Relaxed structures: Co5Pd4Ni

A uniaxial stress strained Co5Pd4Ni along [1-100]. Positive strain is tensile. Indices refer to the conventional cell of the ordered crystal (P3m1). The atoms and the rest of the lattice relaxed, so that the only stress is the imposed one.

Co5Pd4Ni (P3m1), -2% uniaxial strain along [1-100], spin-polarized, relaxed in PBEsol (VASP):
{"group": "Cm", "cell": {"a": 4.436, "b": 2.636, "c": 20.862, "beta": 90.03}, "sites": [["Co", "2a", 0.1679, 0.5, 0.256], ["Co", "2a", 0.1687, 0.5, 0.4604], ["Co", "2a", 0.1691, 0.5, 0.6437], ["Co", "2a", 0.1695, 0.5, 0.8494], ["Co", "2a", 0.3323, 0, 0.9384], ["Ni", "2a", 0.3302, 0, 0.5521], ["Pd", "2a", 0.1708, 0.5, 0.0403], ["Pd", "2a", 0.329, 0, 0.1552], ["Pd", "2a", 0.3307, 0, 0.358], ["Pd", "2a", 0.3318, 0, 0.7464]]}

Co5Pd4Ni (P3m1), -1% uniaxial strain along [1-100], spin-polarized, relaxed in PBEsol (VASP):
{"group": "Cm", "cell": {"a": 4.482, "b": 2.624, "c": 20.824, "beta": 90.01}, "sites": [["Co", "2a", 0.1673, 0.5, 0.256], ["Co", "2a", 0.1676, 0.5, 0.4604], ["Co", "2a", 0.1679, 0.5, 0.6437], ["Co", "2a", 0.168, 0.5, 0.8495], ["Co", "2a", 0.3328, 0, 0.9385], ["Ni", "2a", 0.3319, 0, 0.5521], ["Pd", "2a", 0.1686, 0.5, 0.0403], ["Pd", "2a", 0.3312, 0, 0.1552], ["Pd", "2a", 0.3321, 0, 0.358], ["Pd", "2a", 0.3327, 0, 0.7464]]}

Co5Pd4Ni (P3m1), +1% uniaxial strain along [1-100], spin-polarized, relaxed in PBEsol (VASP):
{"group": "Cm", "cell": {"a": 4.572, "b": 2.605, "c": 20.727, "beta": 90.01}, "sites": [["Co", "2a", 0.1663, 0.5, 0.9385], ["Co", "2a", 0.3339, 0, 0.256], ["Co", "2a", 0.3341, 0, 0.4604], ["Co", "2a", 0.3344, 0, 0.6437], ["Co", "2a", 0.3345, 0, 0.8495], ["Ni", "2a", 0.1653, 0.5, 0.5521], ["Pd", "2a", 0.1648, 0.5, 0.1552], ["Pd", "2a", 0.1655, 0.5, 0.3579], ["Pd", "2a", 0.1661, 0.5, 0.7464], ["Pd", "2a", 0.3351, 0, 0.0403]]}

Co5Pd4Ni (P3m1), +2% uniaxial strain along [1-100], spin-polarized, relaxed in PBEsol (VASP):
{"group": "Cm", "cell": {"a": 4.617, "b": 2.597, "c": 20.671, "beta": 90.02}, "sites": [["Co", "2a", 0.1657, 0.5, 0.9386], ["Co", "2a", 0.3347, 0, 0.256], ["Co", "2a", 0.335, 0, 0.4604], ["Co", "2a", 0.3354, 0, 0.6437], ["Co", "2a", 0.3356, 0, 0.8495], ["Ni", "2a", 0.164, 0.5, 0.5521], ["Pd", "2a", 0.1631, 0.5, 0.1552], ["Pd", "2a", 0.1645, 0.5, 0.3579], ["Pd", "2a", 0.1655, 0.5, 0.7464], ["Pd", "2a", 0.3365, 0, 0.0403]]}

Co5Pd4Ni (P3m1), +2% uniaxial strain along [1-100], other dimensions held, spin-polarized, relaxed in PBEsol (VASP):
{"group": "Cm", "cell": {"a": 4.617, "b": 2.614, "c": 20.778, "beta": 90.0}, "sites": [["Co", "2a", 0.1658, 0.5, 0.9385], ["Co", "2a", 0.3344, 0, 0.256], ["Co", "2a", 0.3346, 0, 0.4604], ["Co", "2a", 0.3349, 0, 0.6437], ["Co", "2a", 0.3349, 0, 0.8495], ["Ni", "2a", 0.1647, 0.5, 0.5521], ["Pd", "2a", 0.1641, 0.5, 0.1553], ["Pd", "2a", 0.1653, 0.5, 0.3579], ["Pd", "2a", 0.1658, 0.5, 0.7464], ["Pd", "2a", 0.3355, 0, 0.0403]]}
